Hexagonal LaEuGe4 from first principles

This crystal was modelled from EuGe2 (P-3m1) by making a 1 + 1 superlattice of Eu and La (0001) planes.

Method
The geometry is from LDA (VASP, 500 eV cutoff) under symmetry constraints. Single-point runs followed with r2SCAN (VASP). Values from the machine-learned potential MACE-MPA-0 follow a separate relaxation.

Computing times, on virtual CPUs of a shared server
Method | k-points | One run
LDA (VASP) | 11×11×5 | 3.7 min on 12 CPUs
r2SCAN (VASP) | 11×11×5 | 28 min on 6 CPUs
MACE-MPA-0 | n/a | under 1 s on 1 CPU
One run is the wall time to compute the 6-atom cell from scratch, at fixed geometry with those k-points, plus any analysis of its bands, orbitals and charges, which differs between methods.

The density of states is a broadened average over interpolated bands, and can be 20% or more from the value at the Fermi level itself. The orbitals' densities at the program's own Fermi level add up to more than the LDA density of states. Two such values in three are over 10% too low, and some by half. LDA: Without U the 4f levels lie too near the Fermi level. r2SCAN: Without U the 4f levels lie too near the Fermi level. The spins were started parallel, and another order may lie lower.

Structure
data_LaEuGe4
_symmetry_space_group_name_H-M 'P6/mmm'
_symmetry_Int_Tables_number 191
_cell_length_a 4.319
_cell_length_b 4.319
_cell_length_c 8.157
_cell_angle_alpha 90
_cell_angle_beta 90
_cell_angle_gamma 120
loop_
_atom_site_label
_atom_site_fract_x
_atom_site_fract_y
_atom_site_fract_z
Ge1 0.3333 0.6667 0.2568
La1 0 0 0
Eu1 0 0 0.5

Stability
At 0 K, MACE-MPA-0 finds almost no stiffness against one strain.

Properties
Property | LDA | MACE-MPA-0 | r2SCAN
Formation energy (eV/atom) | −0.664 | −0.595 | n/a
Spin moment per atom (μB) | 1.15 | n/a | 1.18
Volume per atom (Å³) | 21.96 | 24.23 | n/a
Density of states within 0.4 eV of E_F (states/eV per atom) | 0.92 | n/a | 0.75

It has no band gap in LDA, and the states at the Fermi level are mainly Eu f and Ge p. Local-orbital PW91 in the program PySCF disagrees on the density of states within 0.4 eV of E_F, giving 0.46 states/eV per atom.